Relaxed structures: AuNiO2

A uniaxial stress strained AuNiO2 along [1-100]. Positive strain is tensile. Indices refer to the conventional cell of the ordered crystal (P63/mmc). The atoms and the rest of the lattice relaxed, so that the only stress is the imposed one.

AuNiO2 (P63/mmc), -3% uniaxial strain along [1-100], spin-polarized, relaxed in PBEsol (VASP):
{"group": "Cmcm", "cell": {"a": 2.967, "b": 4.911, "c": 12.121}, "sites": [["Au", "4c", 0, 0.3317, 0.75], ["Ni", "4a", 0, 0, 0], ["O", "8f", 0, 0.3341, 0.5806]]}

AuNiO2 (P63/mmc), -1.5% uniaxial strain along [1-100], spin-polarized, relaxed in PBEsol (VASP):
{"group": "Cmcm", "cell": {"a": 2.946, "b": 4.987, "c": 12.084}, "sites": [["Au", "4c", 0, 0.3321, 0.75], ["Ni", "4a", 0, 0, 0], ["O", "8f", 0, 0.3334, 0.5803]]}

AuNiO2 (P63/mmc), +1.5% uniaxial strain along [1-100], spin-polarized, relaxed in PBEsol (VASP):
{"group": "Cmcm", "cell": {"a": 2.9, "b": 5.139, "c": 12.024}, "sites": [["Au", "4c", 0, 0.3354, 0.25], ["Ni", "4a", 0, 0, 0], ["O", "8f", 0, 0.334, 0.0799]]}

AuNiO2 (P63/mmc), +3% uniaxial strain along [1-100], spin-polarized, relaxed in PBEsol (VASP):
{"group": "Cmcm", "cell": {"a": 2.88, "b": 5.215, "c": 11.995}, "sites": [["Au", "4c", 0, 0.3378, 0.25], ["Ni", "4a", 0, 0, 0], ["O", "8f", 0, 0.335, 0.0798]]}

AuNiO2 (P63/mmc), +3% uniaxial strain along [1-100], other dimensions held, spin-polarized, relaxed in PBEsol (VASP):
{"group": "Cmcm", "cell": {"a": 2.923, "b": 5.215, "c": 12.053}, "sites": [["Au", "4c", 0, 0.3369, 0.25], ["Ni", "4a", 0, 0, 0], ["O", "8f", 0, 0.335, 0.0796]]}
